Relaxed structures: LaFeNi4

The amount of Co in LaFeNi4 was varied, by putting it in place of one Ni atom (6-fold site) in cells of 36, 18 and 12 atoms. In each cell the atoms and the lattice relaxed.

LaFeNi4 (P-6m2), spin-polarized, relaxed in PBEsol (VASP):
{"group": "P-6m2", "cell": {"a": 4.956, "c": 3.916}, "sites": [["Fe", "1a", 0, 0, 0], ["La", "1e", "2/3", "1/3", 0], ["Ni", "1c", "1/3", "2/3", 0], ["Ni", "3k", 0.1669, 0.3338, 0.5]]}

LaFeNi4 (P-6m2), spin-polarized, relaxed in PBE (Quantum ESPRESSO):
{"group": "P-6m2", "cell": {"a": 5.063, "c": 3.963}, "sites": [["Fe", "1a", 0, 0, 0], ["La", "1e", "2/3", "1/3", 0], ["Ni", "1c", "1/3", "2/3", 0], ["Ni", "3k", 0.167, 0.334, 0.5]]}

Co substituting for Ni (6-fold site) in LaFeNi4 (P-6m2), 4.17% Co, spin-polarized, relaxed in PBEsol (VASP):
{"group": "R32", "cell": {"a": 8.58, "c": 23.515}, "sites": [["Co", "3b", 0, 0, 0.5], ["Fe", "9d", 0, 0.6675, 0], ["Fe", "9e", 0, 0.6749, 0.5], ["La", "9d", 0, 0.3338, 0], ["La", "9e", 0, 0.3404, 0.5], ["Ni", "3a", 0, 0, 0], ["Ni", "6c", 0, 0, 0.1667], ["Ni", "6c", 0, 0, 0.3327], ["Ni", "18f", 0.0001, 0.835, 0.5836], ["Ni", "18f", 0.0016, 0.8335, 0.2499], ["Ni", "18f", 0.0016, 0.8339, 0.0834]]}

Co substituting for Ni (6-fold site) in LaFeNi4 (P-6m2), 8.33% Co, spin-polarized, relaxed in PBEsol (VASP):
{"group": "R32", "cell": {"a": 8.573, "c": 11.778}, "sites": [["Co", "3b", 0, 0, 0.5], ["Fe", "9e", 0, 0.6757, 0.5], ["La", "9e", 0, 0.3405, 0.5], ["Ni", "6c", 0, 0, 0.1653], ["Ni", "9d", 0, 0.8318, 0], ["Ni", "18f", 0.0018, 0.8353, 0.3326]]}

Co substituting for Ni (6-fold site) in LaFeNi4 (P-6m2), 12.5% Co, spin-polarized, relaxed in PBEsol (VASP):
12
Lattice="4.9493 0 0 -2.4747 4.2862 0 0 0 7.849" pbc="T T T"
Fe 0 0 0
La 2.475 1.429 0
Co 0 2.857 0
Ni 0 1.431 1.961
Ni -1.235 3.571 1.961
Ni 1.235 3.571 1.961
Fe 0 0 3.925
La 2.475 1.429 3.925
Ni 0 2.857 3.925
Ni 0 1.431 5.888
Ni -1.235 3.571 5.888
Ni 1.235 3.571 5.888

Co substituting for Ni (6-fold site) in LaFeNi4 (P-6m2), 12.5% Co, spin-polarized, relaxed in PBE (Quantum ESPRESSO):
12
Lattice="5.0612 0 0 -2.5306 4.3832 0 0 0 7.9326" pbc="T T T"
Fe 0 0 0
La 2.531 1.461 0
Co 0 2.922 0
Ni 0 1.465 1.98
Ni -1.262 3.651 1.98
Ni 1.262 3.651 1.98
Fe 0 0 3.966
La 2.531 1.461 3.966
Ni 0 2.922 3.966
Ni 0 1.465 5.953
Ni -1.262 3.651 5.953
Ni 1.262 3.651 5.953
